Relaxed structures: NbVMo2

One point defect at a time was put into NbVMo2: Nb vacancy; V-on-Nb antisite; Mo-on-Nb antisite. The perfect cell has 32 atoms. Its lattice was held, and the atoms relaxed.

NbVMo2 (Fm-3m), relaxed in r2SCAN+SOC:
{"group": "Fm-3m", "cell": {"a": 6.283}, "sites": [["Mo", "8c", 0.25, 0.25, 0.25], ["Nb", "4a", 0, 0, 0], ["V", "4b", 0, 0, 0.5]]}

A neutral Nb vacancy in NbVMo2 (Fm-3m), 32-atom cell, relaxed in r2SCAN:
{"group": "Fm-3m", "cell": {"a": 12.565}, "sites": [["Mo", "32f", 0.1202, 0.1202, 0.1202], ["Mo", "32f", 0.1267, 0.1267, 0.3733], ["Nb", "4b", 0, 0, 0.5], ["Nb", "24d", 0, 0.25, 0.25], ["V", "8c", 0.25, 0.25, 0.25], ["V", "24e", 0, 0, 0.2507]]}

A neutral Nb vacancy in NbVMo2 (Fm-3m), 32-atom cell, relaxed in PBEsol:
{"group": "Fm-3m", "cell": {"a": 12.475}, "sites": [["Mo", "32f", 0.1205, 0.1205, 0.1205], ["Mo", "32f", 0.1265, 0.1265, 0.3735], ["Nb", "4b", 0, 0, 0.5], ["Nb", "24d", 0, 0.25, 0.25], ["V", "8c", 0.25, 0.25, 0.25], ["V", "24e", 0, 0, 0.2503]]}

A neutral Nb vacancy in NbVMo2 (Fm-3m), 32-atom cell, relaxed in r2SCAN+SOC:
{"group": "Fm-3m", "cell": {"a": 12.565}, "sites": [["Mo", "32f", 0.1202, 0.1202, 0.1202], ["Mo", "32f", 0.1267, 0.1267, 0.3733], ["Nb", "4b", 0, 0, 0.5], ["Nb", "24d", 0, 0.25, 0.25], ["V", "8c", 0.25, 0.25, 0.25], ["V", "24e", 0, 0, 0.2508]]}

A neutral V-on-Nb antisite in NbVMo2 (Fm-3m), 32-atom cell, relaxed in r2SCAN:
{"group": "Fm-3m", "cell": {"a": 12.565}, "sites": [["Mo", "32f", 0.1232, 0.1232, 0.1232], ["Mo", "32f", 0.1254, 0.1254, 0.3746], ["Nb", "4b", 0, 0, 0.5], ["Nb", "24d", 0, 0.25, 0.25], ["V", "4a", 0, 0, 0], ["V", "8c", 0.25, 0.25, 0.25], ["V", "24e", 0, 0, 0.2479]]}

A neutral V-on-Nb antisite in NbVMo2 (Fm-3m), 32-atom cell, relaxed in PBEsol:
{"group": "Fm-3m", "cell": {"a": 12.475}, "sites": [["Mo", "32f", 0.1233, 0.1233, 0.1233], ["Mo", "32f", 0.1254, 0.1254, 0.3746], ["Nb", "4b", 0, 0, 0.5], ["Nb", "24d", 0, 0.25, 0.25], ["V", "4a", 0, 0, 0], ["V", "8c", 0.25, 0.25, 0.25], ["V", "24e", 0, 0, 0.2479]]}

A neutral V-on-Nb antisite in NbVMo2 (Fm-3m), 32-atom cell, relaxed in r2SCAN+SOC:
{"group": "Fm-3m", "cell": {"a": 12.565}, "sites": [["Mo", "32f", 0.1232, 0.1232, 0.1232], ["Mo", "32f", 0.1254, 0.1254, 0.3746], ["Nb", "4b", 0, 0, 0.5], ["Nb", "24d", 0, 0.25, 0.25], ["V", "4a", 0, 0, 0], ["V", "8c", 0.25, 0.25, 0.25], ["V", "24e", 0, 0, 0.248]]}

A neutral Mo-on-Nb antisite in NbVMo2 (Fm-3m), 32-atom cell, relaxed in r2SCAN:
{"group": "Fm-3m", "cell": {"a": 12.565}, "sites": [["Mo", "4a", 0, 0, 0], ["Mo", "32f", 0.1239, 0.1239, 0.1239], ["Mo", "32f", 0.1254, 0.1254, 0.3746], ["Nb", "4b", 0, 0, 0.5], ["Nb", "24d", 0, 0.25, 0.25], ["V", "8c", 0.25, 0.25, 0.25], ["V", "24e", 0, 0, 0.2495]]}

A neutral Mo-on-Nb antisite in NbVMo2 (Fm-3m), 32-atom cell, relaxed in PBEsol:
{"group": "Fm-3m", "cell": {"a": 12.475}, "sites": [["Mo", "4a", 0, 0, 0], ["Mo", "32f", 0.124, 0.124, 0.124], ["Mo", "32f", 0.1253, 0.1253, 0.3747], ["Nb", "4b", 0, 0, 0.5], ["Nb", "24d", 0, 0.25, 0.25], ["V", "8c", 0.25, 0.25, 0.25], ["V", "24e", 0, 0, 0.2494]]}

A neutral Mo-on-Nb antisite in NbVMo2 (Fm-3m), 32-atom cell, relaxed in r2SCAN+SOC:
{"group": "Fm-3m", "cell": {"a": 12.565}, "sites": [["Mo", "4a", 0, 0, 0], ["Mo", "32f", 0.1238, 0.1238, 0.1238], ["Mo", "32f", 0.1254, 0.1254, 0.3746], ["Nb", "4b", 0, 0, 0.5], ["Nb", "24d", 0, 0.25, 0.25], ["V", "8c", 0.25, 0.25, 0.25], ["V", "24e", 0, 0, 0.2495]]}
